Relaxed structures: NiZnGa2

Hydrostatic pressure was applied to NiZnGa2. The atoms and the lattice relaxed at each pressure.

NiZnGa2 (P-3m1), relaxed in PBEsol:
{"group": "P-3m1", "cell": {"a": 3.85, "c": 4.818}, "sites": [["Ga", "2d", "1/3", "2/3", 0.3056], ["Ni", "1b", 0, 0, 0.5], ["Zn", "1a", 0, 0, 0]]}

NiZnGa2 (P-3m1), at 2 GPa, relaxed in PBEsol:
{"group": "P-3m1", "cell": {"a": 3.815, "c": 4.803}, "sites": [["Ga", "2d", "1/3", "2/3", 0.3017], ["Ni", "1b", 0, 0, 0.5], ["Zn", "1a", 0, 0, 0]]}

NiZnGa2 (P-3m1), at 4 GPa, relaxed in PBEsol:
{"group": "P-3m1", "cell": {"a": 3.784, "c": 4.787}, "sites": [["Ga", "2d", "1/3", "2/3", 0.2988], ["Ni", "1b", 0, 0, 0.5], ["Zn", "1a", 0, 0, 0]]}

NiZnGa2 (P-3m1), at 6 GPa, relaxed in PBEsol:
{"group": "P-3m1", "cell": {"a": 3.756, "c": 4.774}, "sites": [["Ga", "2d", "1/3", "2/3", 0.2961], ["Ni", "1b", 0, 0, 0.5], ["Zn", "1a", 0, 0, 0]]}
